Tetragonal TbFe8NiSi2 from first principles

The starting structure is that of PrNi9Si2 (I41/amd), with Pr replaced by Tb, and the Ni on one of its sites replaced by Fe.

VASP relaxed the atoms and the lattice in PBE, with PBE PAW potentials (Si, Fe_pv, Ni_pv, Tb_3), a 520 eV cutoff, Gaussian smearing of 0.1 eV and 5×5×5 k-points along the computed cell's own vectors. The spins are collinear and spin–orbit coupling is left out, so no moment has an orbital part. An atom's moment is the part within a sphere round it, so the atoms' moments needn't add up to the cell's. In a test, such moments on V to Ni lay typically 0.2 to 0.4 μB from measured ordered moments.

Computing times, on virtual CPUs of a shared Intel Xeon server
Method | k-points | Work | Runs | Total CPU time
PBE (VASP) | 5×5×5 | 1 cell of 24 atoms, relaxed | 2 | 2.8 h
A total includes any relaxation, mostly from another method's geometry, and further runs for band edges, spin states, other properties or references, whose cells and meshes can differ.

The 4f electrons of Tb are frozen in the core, as in Tb³⁺, so no computed moment includes theirs. By Hund's rules the free ion has 9 μB, from spin and orbit together, and a crystal's field can lower that. The PBE formation energy is against the pure elements, each relaxed by the same method, and has no fitted corrections. In a test on known compounds, such values lay typically 0.05 eV per atom from measured enthalpies, and over 0.18 in one case of ten. It doesn't show whether the crystal is stable against other compounds.

The crystal is tetragonal, I41/amd (No. 141, origin choice 1), with a = 9.960 Å, c = 6.192 Å. These and the sites are of the conventional cell, and the computed one has 24 atoms.

Element | Site | Position | Spin moment in PBE, without the 4f electrons of Tb (μB)
Si | 8c | 0, 1/4, 0.1250 | −0.10
Fe | 32i | 0.2045, 0.1238, 0.1942 | 2.04
Ni | 4a | 0, 0, 0 | 0.33
Tb | 4b | 0, 0, 1/2 | −0.26

Net spin moment of the 24-atom cell, without the 4f electrons of Tb: PBE gives 31.83 μB
Formation energy: PBE gives −0.253 eV/atom
Volume: PBE gives 12.80 Å³ per atom

In PBE the state given has parallel spins, and no gap or one of under 0.1 eV. Its spins started with sizes of 3 μB on Fe and 1.5 μB on Ni. The crystal was relaxed from a start with parallel spins. No other order was tried, so the true one is left open. The relaxation kept the symmetry of the atoms and their starting spins. Any distortions of under 0.02 Å were then averaged out.